Relaxed structures: Zn7S3Te4

In Zn7S3Te4, every Zn atom was replaced by Mg, Mn, Cd or Hg. Each began in the structure of Zn7S3Te4, and the atoms and the lattice relaxed within its symmetry.

Mg7S3Te4 (Imm2), relaxed in PBEsol:
{"group": "Imm2", "cell": {"a": 4.304, "b": 30.959, "c": 5.908}, "sites": [["Mg", "2b", 0, 0.5, 0.4682], ["Mg", "4d", 0, 0.06, 0.4676], ["Mg", "4d", 0, 0.2119, 0.5314], ["Mg", "4d", 0, 0.3717, 0.5331], ["S", "2a", 0, 0, 0.7431], ["S", "4d", 0, 0.4396, 0.7472], ["Te", "4d", 0, 0.1321, 0.7449], ["Te", "4d", 0, 0.2913, 0.7452]]}

Mn7S3Te4 (Imm2), spin-polarized, not the ground state, relaxed in PBEsol:
{"group": "Imm2", "cell": {"a": 4.128, "b": 29.797, "c": 5.793}, "sites": [["Mn", "2b", 0, 0.5, 0.4762], ["Mn", "4d", 0, 0.0576, 0.4658], ["Mn", "4d", 0, 0.2108, 0.528], ["Mn", "4d", 0, 0.3723, 0.535], ["S", "2a", 0, 0, 0.7538], ["S", "4d", 0, 0.4391, 0.7522], ["Te", "4d", 0, 0.1317, 0.7419], ["Te", "4d", 0, 0.2908, 0.7371]]}

Cd7S3Te4 (Imm2), relaxed in PBEsol:
{"group": "Imm2", "cell": {"a": 4.379, "b": 30.937, "c": 6.142}, "sites": [["Cd", "2b", 0, 0.5, 0.4695], ["Cd", "4d", 0, 0.0622, 0.4712], ["Cd", "4d", 0, 0.213, 0.5251], ["Cd", "4d", 0, 0.3698, 0.5251], ["S", "2a", 0, 0, 0.7454], ["S", "4d", 0, 0.4382, 0.7489], ["Te", "4d", 0, 0.1342, 0.7474], ["Te", "4d", 0, 0.2908, 0.7498]]}

Hg7S3Te4 (Imm2), relaxed in PBEsol:
{"group": "Imm2", "cell": {"a": 4.403, "b": 30.948, "c": 6.209}, "sites": [["Hg", "2a", 0, 0, 0.4628], ["Hg", "4d", 0, 0.1298, 0.5233], ["Hg", "4d", 0, 0.2857, 0.5262], ["Hg", "4d", 0, 0.4361, 0.4715], ["S", "2b", 0, 0.5, 0.7444], ["S", "4d", 0, 0.0618, 0.7496], ["Te", "4d", 0, 0.2087, 0.7523], ["Te", "4d", 0, 0.3646, 0.7485]]}

Mn7S3Te4 (Imm2), held on the lattice of Zn7S3Te4, spin-polarized, relaxed in r2SCAN:
{"group": "Imm2", "cell": {"a": 4.113, "b": 28.981, "c": 5.74}, "sites": [["Mn", "2b", 0, 0.5, 0.5409], ["Mn", "4d", 0, 0.0592, 0.5411], ["Mn", "4d", 0, 0.2119, 0.4632], ["Mn", "4d", 0, 0.3721, 0.4673], ["S", "2a", 0, 0, 0.2523], ["S", "4d", 0, 0.4404, 0.25], ["Te", "4d", 0, 0.1313, 0.2554], ["Te", "4d", 0, 0.2919, 0.2515]]}

Mn7S3Te4 (Imm2), held on the lattice of Zn7S3Te4, spin-polarized, relaxed in PBEsol:
{"group": "Imm2", "cell": {"a": 4.08, "b": 28.774, "c": 5.698}, "sites": [["Mn", "2b", 0, 0.5, 0.5009], ["Mn", "4d", 0, 0.0516, 0.4712], ["Mn", "4d", 0, 0.2084, 0.5114], ["Mn", "4d", 0, 0.3736, 0.526], ["S", "2a", 0, 0, 0.7836], ["S", "4d", 0, 0.4376, 0.7712], ["Te", "4d", 0, 0.1287, 0.7335], ["Te", "4d", 0, 0.29, 0.7196]]}
